Relaxed structures: TiP

The crystal structure of TiP was changed from P63/mmc to C2/m, WC type or rocksalt. The composition was held, and the atoms and the lattice relaxed within each structure's symmetry.

TiP (P-6m2), spin-polarized, relaxed in PBEsol (GPAW):
{"group": "P-6m2", "cell": {"a": 3.321, "c": 3.21}, "sites": [["P", "1f", "2/3", "1/3", 0.5], ["Ti", "1a", 0, 0, 0]]}
